Relaxed structures: CrFeIr6

In CrFeIr6, a fraction x of the Cr atoms was replaced by Ta. Every composition used one cell of 16 atoms with 2 of these sites, and the atoms and the lattice relaxed.

CrFeIr6 (Pmma), spin-polarized, not the ground state, relaxed in r2SCAN (VASP):
{"group": "Pmma", "cell": {"a": 5.393, "b": 3.812, "c": 10.776}, "sites": [["Cr", "2e", 0.25, 0, 0.8733], ["Fe", "2e", 0.25, 0, 0.3752], ["Ir", "2b", 0, 0.5, 0], ["Ir", "2d", 0, 0.5, 0.5], ["Ir", "2e", 0.25, 0, 0.1235], ["Ir", "2e", 0.25, 0, 0.6269], ["Ir", "4j", 0.0005, 0.5, 0.751]]}

CrFeIr6 (Pmma), spin-polarized, not the ground state, relaxed in PBEsol (VASP):
{"group": "Pmma", "cell": {"a": 5.341, "b": 3.775, "c": 10.687}, "sites": [["Cr", "2e", 0.25, 0, 0.872], ["Fe", "2e", 0.25, 0, 0.3756], ["Ir", "2b", 0, 0.5, 0], ["Ir", "2d", 0, 0.5, 0.5], ["Ir", "2e", 0.25, 0, 0.123], ["Ir", "2e", 0.25, 0, 0.6266], ["Ir", "4j", 0.0013, 0.5, 0.7516]]}

TaCrFe2Ir12 (Pmm2), spin-polarized, not the ground state, relaxed in PBEsol (VASP):
{"group": "Pmm2", "cell": {"a": 3.803, "b": 5.392, "c": 10.778}, "sites": [["Cr", "1b", 0, 0.5, 0.756], ["Fe", "1a", 0, 0, 0.0011], ["Fe", "1b", 0, 0.5, 0.2459], ["Ir", "1a", 0, 0, 0.2457], ["Ir", "1a", 0, 0, 0.7527], ["Ir", "1b", 0, 0.5, 0.5026], ["Ir", "1b", 0, 0.5, 0.9984], ["Ir", "2h", 0.5, 0.2503, 0.1237], ["Ir", "2h", 0.5, 0.2529, 0.8743], ["Ir", "2h", 0.5, 0.255, 0.3724], ["Ir", "2h", 0.5, 0.2553, 0.6294], ["Ta", "1a", 0, 0, 0.4979]]}

TaFeIr6 (Pmma), spin-polarized, not the ground state, relaxed in PBEsol (VASP):
{"group": "Pmma", "cell": {"a": 5.435, "b": 3.837, "c": 10.849}, "sites": [["Fe", "2e", 0.25, 0, 0.3785], ["Ir", "2b", 0, 0.5, 0], ["Ir", "2d", 0, 0.5, 0.5], ["Ir", "2e", 0.25, 0, 0.1273], ["Ir", "2e", 0.25, 0, 0.6206], ["Ir", "4j", 0.0045, 0.5, 0.2533], ["Ta", "2e", 0.25, 0, 0.8714]]}
